Relaxed structures: Sr2RhGa

Films of Sr2RhGa with (11-20) faces were cut to different thicknesses. Each has the bulk's composition, and bare surfaces. The in-plane lattice was held at the bulk's, and all atoms relaxed.

Sr2RhGa (R3m), relaxed in r2SCAN+D3(BJ):
{"group": "R3m", "cell": {"a": 4.272, "c": 24.44}, "sites": [["Ga", "3a", 0, 0, 0.7536], ["Rh", "3a", 0, 0, 0.4199], ["Sr", "3a", 0, 0, 0.0001], ["Sr", "3a", 0, 0, 0.1737]]}

The (11-20) surface of Sr2RhGa (R3m), 4.3 Å film, relaxed in r2SCAN:
8
Lattice="8.6235 0.0761 0 -2.2 7.1031 0 0 0 15.1422" pbc="T T F"
Ga 1.917 1.082 6.071
Sr -1.118 4.029 6.501
Sr 2.754 5.233 6.501
Rh 1.368 2.856 7.572
Rh 0.268 6.408 7.57
Sr -0.018 0.478 8.641
Sr 3.854 1.682 8.641
Ga 0.817 4.633 9.071

The (11-20) surface of Sr2RhGa (R3m), 4.3 Å film, relaxed in PBEsol:
8
Lattice="8.3603 0.0001 0 -2.1954 7.088 0 0 0 15.1422" pbc="T T F"
Ga 1.85 1.059 6.061
Sr -1.146 4.011 6.519
Sr 2.65 5.194 6.518
Rh 1.301 2.831 7.571
Rh 0.203 6.375 7.571
Sr -0.049 0.467 8.623
Sr 3.748 1.65 8.624
Ga 0.752 4.603 9.081

The (11-20) surface of Sr2RhGa (R3m), 4.3 Å film, relaxed in r2SCAN+D3(BJ):
8
Lattice="8.5107 0.0536 0 -2.1895 7.0692 0 0 0 15.1422" pbc="T T F"
Ga 1.89 1.069 6.063
Sr -1.137 3.998 6.494
Sr 2.726 5.212 6.494
Rh 1.342 2.836 7.57
Rh 0.248 6.371 7.572
Sr -0.042 0.463 8.649
Sr 3.821 1.677 8.648
Ga 0.796 4.604 9.079

The (11-20) surface of Sr2RhGa (R3m), 6.4 Å film, relaxed in r2SCAN:
12
Lattice="8.6235 0.0761 0 -2.2 7.1031 0 0 0 17.2844" pbc="T T F"
Sr -1.002 3.708 6.444
Sr 2.874 4.865 6.474
Ga 1.702 1.716 6.585
Rh 0.261 6.52 6.598
Sr 4.079 1.239 8.642
Rh 1.252 2.986 8.642
Ga 0.602 5.385 8.642
Sr -2.142 7.03 8.642
Ga 1.702 1.716 10.699
Rh 0.261 6.52 10.687
Sr -1.002 3.708 10.84
Sr 2.874 4.865 10.81

The (11-20) surface of Sr2RhGa (R3m), 6.4 Å film, relaxed in PBEsol:
12
Lattice="8.3603 0.0001 0 -2.1954 7.088 0 0 0 17.2844" pbc="T T F"
Sr -1.019 3.693 6.472
Sr 2.751 4.83 6.496
Ga 1.645 1.697 6.56
Rh 0.186 6.484 6.604
Sr 3.947 1.189 8.642
Rh 1.194 2.956 8.642
Ga 0.537 5.341 8.642
Sr -2.132 7.017 8.642
Ga 1.645 1.697 10.724
Rh 0.186 6.484 10.68
Sr -1.019 3.693 10.812
Sr 2.751 4.83 10.788

The (11-20) surface of Sr2RhGa (R3m), 6.4 Å film, relaxed in r2SCAN+D3(BJ):
12
Lattice="8.5107 0.0536 0 -2.1895 7.0692 0 0 0 17.2844" pbc="T T F"
Sr -1.027 3.68 6.439
Sr 2.85 4.846 6.463
Ga 1.675 1.704 6.575
Rh 0.242 6.477 6.596
Sr 4.042 1.24 8.642
Rh 1.227 2.956 8.642
Ga 0.587 5.351 8.642
Sr -2.152 6.99 8.642
Ga 1.675 1.704 10.709
Rh 0.242 6.477 10.689
Sr -1.027 3.68 10.845
Sr 2.85 4.846 10.822

The (11-20) surface of Sr2RhGa (R3m), 8.6 Å film, relaxed in r2SCAN:
16
Lattice="8.6235 0.0761 0 -2.2 7.1031 0 0 0 19.4266" pbc="T T F"
Ga 1.738 1.671 6.428
Sr -0.974 3.736 6.47
Sr 2.809 4.886 6.485
Rh 0.253 6.488 6.766
Rh 1.294 3 8.437
Sr 4.081 1.258 8.577
Sr -2.151 7.085 8.576
Ga 0.591 5.381 8.841
Ga 1.691 1.829 10.586
Sr 2.981 4.809 10.849
Sr -1.051 3.534 10.851
Rh 0.194 6.552 10.989
Rh 1.353 2.937 12.661
Sr 3.909 1.335 12.942
Sr 0.126 0.184 12.957
Ga 0.638 5.222 12.999

The (11-20) surface of Sr2RhGa (R3m), 8.6 Å film, relaxed in PBEsol:
16
Lattice="8.3603 0.0001 0 -2.1954 7.088 0 0 0 19.4266" pbc="T T F"
Ga 1.676 1.633 6.417
Sr -1.009 3.721 6.51
Sr 2.707 4.853 6.525
Rh 0.189 6.441 6.781
Rh 1.224 2.986 8.417
Sr 3.962 1.219 8.578
Sr -2.16 7.066 8.578
Ga 0.525 5.357 8.867
Ga 1.623 1.813 10.559
Sr -1.062 3.522 10.848
Sr 2.865 4.763 10.849
Rh 0.126 6.53 11.009
Rh 1.287 2.897 12.646
Sr 0.089 0.177 12.917
Sr 3.805 1.309 12.901
Ga 0.579 5.177 13.009

The (11-20) surface of Sr2RhGa (R3m), 8.6 Å film, relaxed in r2SCAN+D3(BJ):
16
Lattice="8.5107 0.0536 0 -2.1895 7.0692 0 0 0 19.4266" pbc="T T F"
Ga 1.712 1.654 6.415
Sr -0.998 3.707 6.47
Sr 2.784 4.863 6.482
Rh 0.234 6.444 6.765
Rh 1.269 2.977 8.431
Sr 4.046 1.255 8.576
Sr -2.162 7.047 8.577
Ga 0.571 5.352 8.846
Ga 1.666 1.817 10.581
Sr -1.068 3.512 10.85
Sr 2.951 4.79 10.851
Rh 0.174 6.511 10.996
Rh 1.329 2.909 12.662
Sr 3.879 1.328 12.945
Sr 0.096 0.173 12.957
Ga 0.618 5.189 13.012

The (11-20) surface of Sr2RhGa (R3m), 10.7 Å film, relaxed in r2SCAN:
20
Lattice="8.6235 0.0761 0 -2.2 7.1031 0 0 0 21.5688" pbc="T T F"
Ga 1.698 1.705 6.444
Sr -0.983 3.77 6.435
Sr 2.822 4.88 6.455
Rh 0.249 6.522 6.746
Sr 4.046 1.261 8.595
Rh 1.298 2.942 8.552
Sr -2.132 7.088 8.604
Ga 0.63 5.319 8.756
Ga 1.66 1.868 10.784
Sr 7.522 3.583 10.784
Sr 3.059 4.796 10.784
Rh 0.229 6.619 10.784
Ga 0.63 5.319 12.813
Sr 4.046 1.261 12.974
Rh 1.298 2.942 13.017
Sr -2.132 7.088 12.965
Rh 0.249 6.522 14.823
Ga 1.698 1.705 15.124
Sr -0.983 3.77 15.134
Sr 2.822 4.88 15.114

The (11-20) surface of Sr2RhGa (R3m), 10.7 Å film, relaxed in PBEsol:
20
Lattice="8.3603 0.0001 0 -2.1954 7.088 0 0 0 21.5688" pbc="T T F"
Ga 1.647 1.655 6.443
Sr -1.008 3.746 6.496
Sr 2.713 4.836 6.518
Rh 0.189 6.468 6.779
Rh 1.226 2.918 8.543
Sr 3.922 1.22 8.624
Sr -2.135 7.072 8.633
Ga 0.564 5.282 8.803
Ga 1.579 1.893 10.784
Sr 7.23 3.502 10.784
Sr 2.947 4.76 10.784
Rh 0.154 6.64 10.784
Ga 0.564 5.282 12.765
Sr 3.922 1.22 12.945
Sr -2.135 7.072 12.936
Rh 1.226 2.918 13.025
Rh 0.189 6.468 14.79
Ga 1.647 1.655 15.126
Sr -1.008 3.746 15.073
Sr 2.713 4.836 15.051

The (11-20) surface of Sr2RhGa (R3m), 10.7 Å film, relaxed in r2SCAN+D3(BJ):
20
Lattice="8.5107 0.0536 0 -2.1895 7.0692 0 0 0 21.5688" pbc="T T F"
Ga 1.669 1.689 6.439
Sr -1.01 3.74 6.441
Sr 2.799 4.856 6.456
Rh 0.231 6.48 6.747
Sr 4.013 1.257 8.598
Rh 1.27 2.916 8.551
Sr -2.145 7.047 8.611
Ga 0.612 5.287 8.76
Ga 1.633 1.86 10.784
Sr 7.39 3.539 10.784
Sr 3.033 4.775 10.784
Rh 0.214 6.584 10.784
Ga 0.612 5.287 12.809
Sr 4.013 1.257 12.971
Rh 1.27 2.916 13.018
Sr -2.145 7.047 12.957
Rh 0.231 6.48 14.822
Ga 1.669 1.689 15.13
Sr -1.01 3.74 15.127
Sr 2.799 4.856 15.113
